Monoclinic ZnSiGeO5 from first principles

This crystal was derived from CdSnGeO5 (C2/c) by replacing Sn by Si, then replacing Cd by Zn.

Method
r2SCAN: meta-GGA DFT (our DFT code), gave the structure
HSE06: hybrid DFT (our DFT code), at the r2SCAN geometry
PBEsol: plane-wave DFT (our DFT code), relaxed for itself
AM05+U: plane-wave DFT (VASP; U = 5 eV on Zn d), at the r2SCAN geometry

Computing times, on virtual CPUs of a shared AMD EPYC server
Method | k-points | One run
r2SCAN (our DFT code) | 5×5×4 | 60 s on 1 CPU
PBEsol (our DFT code) | 5×5×4 | 40 s on 1 CPU
AM05+U (VASP) | 5×5×4 | not given
r2SCAN+D3(BJ) (our DFT code) | 5×5×4 | 39 s on 1 CPU
HSE06 (our DFT code) | 3×3×2 | 58 s on 1 CPU
One run is the wall time to compute the 16-atom cell from scratch, at fixed geometry with those k-points, plus any analysis of its bands, orbitals and charges, which differs between methods.

Structure
Monoclinic, C2/c (No. 15), with a = 6.995 Å, b = 7.969 Å, c = 6.834 Å, β = 119.2°
O 4e (0, 0.052, 3/4), 8f (0.001, 0.224, 0.041), 8f (0.294, 0.003, 0.147)
Ge 4e (0, 0.348, 1/4)
Zn 4e (0, 0.701, 1/4)
Si 4a (0, 0, 0)

Zn has 5 O at 1.97 to 2.08 Å; Si has 6 O at 1.76 to 1.81 Å; Ge has 4 O at 1.74 to 1.76 Å.

Properties
Band gap (eV): r2SCAN gives 3.20, HSE06 gives 4.46, PBEsol gives 2.42, AM05+U gives 2.63
Formation energy (eV/atom): r2SCAN gives −2.123, PBEsol gives −2.008
Volume per atom (Å³): r2SCAN gives 10.39, PBEsol gives 10.45
Mean static permittivity: r2SCAN gives 9.7, PBEsol gives 10.3
Bulk modulus (GPa): PBEsol gives 188
Harmonic-mean electron mass (m_e): r2SCAN gives 0.360, PBEsol gives 0.341, AM05+U gives 0.353
Long-wavelength refractive index: r2SCAN gives 1.84, PBEsol gives 1.93
Shear modulus (GPa): PBEsol gives 70
Debye temperature from elasticity (K): PBEsol gives 577

In r2SCAN the gap is indirect; the valence edge is mainly O p.

Stability
At 0 K, r2SCAN finds no imaginary vibration at the zone centre.